Relaxed structures: TlCuHfSe3

One point defect at a time was put into TlCuHfSe3: Tl vacancy; Hf interstitial. The perfect cell has 36 atoms. Its lattice was held, and the atoms relaxed.

A neutral Tl vacancy in TlCuHfSe3 (Cmcm), 36-atom cell, relaxed in r2SCAN:
{"group": "Amm2", "cell": {"a": 10.14, "b": 11.547, "c": 14.699}, "sites": [["Cu", "2a", 0, 0, 0.1312], ["Cu", "2b", 0.5, 0, 0.2036], ["Cu", "4d", 0, 0.1675, 0.6309], ["Cu", "4e", 0.5, 0.1689, 0.7006], ["Hf", "4c", 0.2525, 0, 0.6681], ["Hf", "8f", 0.2512, 0.1665, 0.167], ["Se", "2a", 0, 0, 0.7316], ["Se", "2b", 0.5, 0, 0.6002], ["Se", "4c", 0.1994, 0, 0.0436], ["Se", "4c", 0.3003, 0, 0.2911], ["Se", "4d", 0, 0.1669, 0.2328], ["Se", "4e", 0.5, 0.1636, 0.1001], ["Se", "8f", 0.2, 0.1666, 0.5431], ["Se", "8f", 0.3011, 0.1666, 0.7896], ["Tl", "2a", 0, 0, 0.4165], ["Tl", "4d", 0, 0.1655, 0.9168], ["Tl", "4e", 0.5, 0.1797, 0.4175]]}

A neutral Tl vacancy in TlCuHfSe3 (Cmcm), 36-atom cell, relaxed in PBEsol:
{"group": "Amm2", "cell": {"a": 9.972, "b": 11.356, "c": 14.401}, "sites": [["Cu", "2a", 0, 0, 0.1319], ["Cu", "2b", 0.5, 0, 0.2033], ["Cu", "4d", 0, 0.1675, 0.6313], ["Cu", "4e", 0.5, 0.1696, 0.699], ["Hf", "4c", 0.2523, 0, 0.6679], ["Hf", "8f", 0.2511, 0.1667, 0.1673], ["Se", "2a", 0, 0, 0.7352], ["Se", "2b", 0.5, 0, 0.5962], ["Se", "4c", 0.1995, 0, 0.0404], ["Se", "4c", 0.3001, 0, 0.2948], ["Se", "4d", 0, 0.167, 0.2364], ["Se", "4e", 0.5, 0.1628, 0.096], ["Se", "8f", 0.2004, 0.1667, 0.5396], ["Se", "8f", 0.3018, 0.1664, 0.7929], ["Tl", "2a", 0, 0, 0.4192], ["Tl", "4d", 0, 0.1655, 0.9194], ["Tl", "4e", 0.5, 0.1775, 0.4149]]}

A neutral Hf interstitial in TlCuHfSe3 (Cmcm), 36-atom cell, relaxed in r2SCAN:
37
Lattice="-5.7733 7.3493 0 5.7733 7.3493 0 0 0 -10.1404" pbc="T T T"
Se -0.086 9.139 -9.718
Se -4.023 9.062 -9.637
Se 3.874 9.064 -9.645
Hf -0.098 1.431 -7.605
Tl 0.024 4.31 -7.605
Se 1.963 6.31 -7.605
Se -1.914 6.386 -7.605
Cu 0.253 8.085 -7.605
Cu -3.059 8.421 -7.605
Cu 2.807 8.561 -7.605
Tl -1.863 11.036 -7.605
Tl 1.904 11.226 -7.605
Se -0.065 13.535 -7.605
Se -4.023 9.062 -5.573
Se 3.874 9.064 -5.565
Se -0.086 9.139 -5.493
Hf -1.993 7.301 -5.028
Hf 1.841 7.317 -5.045
Hf -0.079 14.361 -5.043
Se -3.819 5.359 -4.557
Se 3.674 5.362 -4.554
Se -0.069 5.499 -4.56
Se -0.056 0.751 -2.535
Tl -1.933 3.548 -2.535
Tl 1.81 3.578 -2.535
Cu -3.841 6.681 -2.535
Cu 3.747 6.678 -2.535
Cu -0.058 6.811 -2.535
Se -2.018 8.292 -2.535
Se 1.896 8.284 -2.535
Tl -0.063 10.956 -2.535
Se -3.819 5.359 -0.513
Se 3.674 5.362 -0.517
Se -0.069 5.499 -0.51
Hf -1.993 7.301 -0.042
Hf 1.841 7.317 -0.025
Hf -0.079 14.361 -0.027

A neutral Hf interstitial in TlCuHfSe3 (Cmcm), 36-atom cell, relaxed in PBEsol:
37
Lattice="-5.6782 7.2003 0 5.6782 7.2003 0 0 0 -9.9725" pbc="T T T"
Se -0.055 9.009 -9.552
Se -3.968 8.91 -9.505
Se 3.825 8.906 -9.504
Hf -0.088 1.411 -7.479
Tl 0.006 4.226 -7.479
Se -1.948 6.208 -7.479
Se 1.959 6.156 -7.479
Cu 0.092 7.82 -7.479
Cu -2.954 8.315 -7.479
Cu 2.741 8.384 -7.479
Tl -1.813 10.815 -7.479
Tl 1.81 10.95 -7.479
Se -0.064 13.244 -7.479
Se -3.968 8.91 -5.454
Se 3.825 8.906 -5.455
Se -0.055 9.009 -5.407
Hf -1.933 7.172 -4.946
Hf 1.81 7.155 -4.946
Hf -0.063 14.043 -4.92
Se -3.73 5.198 -4.479
Se 3.615 5.184 -4.476
Se -0.067 5.331 -4.477
Se -0.059 0.809 -2.493
Tl -1.899 3.512 -2.493
Tl 1.778 3.523 -2.493
Cu 3.688 6.547 -2.493
Cu -3.789 6.563 -2.493
Cu -0.057 6.695 -2.493
Se -1.983 8.189 -2.493
Se 1.873 8.172 -2.493
Tl -0.052 10.781 -2.493
Se -3.73 5.198 -0.507
Se 3.615 5.184 -0.51
Se -0.067 5.331 -0.509
Hf -0.063 14.043 -0.066
Hf -1.933 7.172 -0.04
Hf 1.81 7.155 -0.04
